Relaxed structures: Hf2TiCN2

One point defect at a time was put into Hf2TiCN2: N vacancy; Ti vacancy. The perfect cell has 24 atoms. Its lattice was held, and the atoms relaxed.

A neutral N vacancy in Hf2TiCN2 (P-3m1), 24-atom cell, relaxed in PBEsol (VASP):
{"group": "P3m1", "cell": {"a": 6.309, "c": 7.65}, "sites": [["C", "1c", "2/3", "1/3", 0.4963], ["C", "3d", 0.1661, 0.3322, 0.5001], ["Hf", "1a", 0, 0, 0.6734], ["Hf", "1b", "1/3", "2/3", 0.3264], ["Hf", "3d", 0.0001, 0.5, 0.6727], ["Hf", "3d", 0.339, 0.1695, 0.3301], ["N", "1b", "1/3", "2/3", 0.8449], ["N", "3d", 0.3301, 0.1651, 0.8481], ["N", "3d", 0.5001, 0.0003, 0.1553], ["Ti", "1c", "2/3", "1/3", 0.003], ["Ti", "3d", 0.1758, 0.3516, 0.9943]]}

A neutral Ti vacancy in Hf2TiCN2 (P-3m1), 24-atom cell, relaxed in PBEsol (VASP):
{"group": "P-3m1", "cell": {"a": 6.309, "c": 7.65}, "sites": [["C", "1b", 0, 0, 0.5], ["C", "3f", 0, 0.5, 0.5], ["Hf", "2d", "1/3", "2/3", 0.6661], ["Hf", "6i", 0.1642, 0.3285, 0.3195], ["N", "2d", "1/3", "2/3", 0.1532], ["N", "6i", 0.1748, 0.3496, 0.8396], ["Ti", "3e", 0, 0.5, 0]]}
